Computed properties of Ti3Ir2NiPb2Si (Amm2)

This crystal was derived from Ti3Ir2NiGa3 (P-62m) by replacing 33.3% of the Ga by Si in an ordered pattern, then replacing Ga by Pb.

We optimised the atoms and lattice with plane-wave r2SCAN in our DFT code, keeping the symmetry. We then ran rev-vdW-DF2 (VASP) on the result. For comparison we relaxed it with PBEsol (our DFT code) and the machine-learned potential SevenNet-l3i5.

Computing times, on virtual CPUs of a shared AMD EPYC server
Method | k-points | One run
r2SCAN (our DFT code) | 5×5×11 | 99 s on 1 CPU
r2SCAN (VASP) | 5×5×11 | not given
PBEsol (our DFT code) | 5×5×11 | 70 s on 1 CPU
rev-vdW-DF2 (VASP) | 5×5×11 | not given
OFR2 (VASP) | 5×5×11 | not given
r2SCAN (our DFT code, second run) | 5×5×11 | 58 s on 1 CPU
SevenNet-l3i5 | n/a | under 1 s on 1 CPU
One run is the wall time to compute the 9-atom cell from scratch, at fixed geometry with those k-points, plus any analysis of its bands, orbitals and charges, which differs between methods.

A machine-learned potential finds that this structure, once disturbed, distorts and gains at least 15 meV per atom. The properties listed below are for a state with no moment on Ni. The density of states is a broadened average over interpolated bands, and can be 20% or more from the value at the Fermi level itself.

data_Ti3Ir2NiPb2Si
_symmetry_space_group_name_H-M 'Amm2'
_symmetry_Int_Tables_number 38
_cell_length_a 3.445
_cell_length_b 12.674
_cell_length_c 7.064
_cell_angle_alpha 90
_cell_angle_beta 90
_cell_angle_gamma 90
loop_
_atom_site_label
_atom_site_fract_x
_atom_site_fract_y
_atom_site_fract_z
Ti1 0 0 0.4237
Ti2 0 0.3248 0.2844
Ni1 0 0 0.9529
Si1 0.5 0 0.7348
Pb1 0.5 0.1343 0.1336
Ir1 0.5 0.3472 0.0264

Method | Formation energy (eV/atom) | Volume per atom (Å³) | Bulk modulus (GPa) | Density of states at E_F (states/eV per atom)
r2SCAN | −0.425 | 17.14 | n/a | 0.65
PBEsol | −0.392 | 16.62 | n/a | 0.84
SevenNet-l3i5 | −0.462 | 17.55 | 108 | n/a
rev-vdW-DF2 | n/a | n/a | n/a | 0.73

It has no band gap in r2SCAN.

At 0 K, SevenNet-l3i5 finds it unstable, with imaginary vibration in a supercell of 36 atoms (down to 60i cm⁻¹).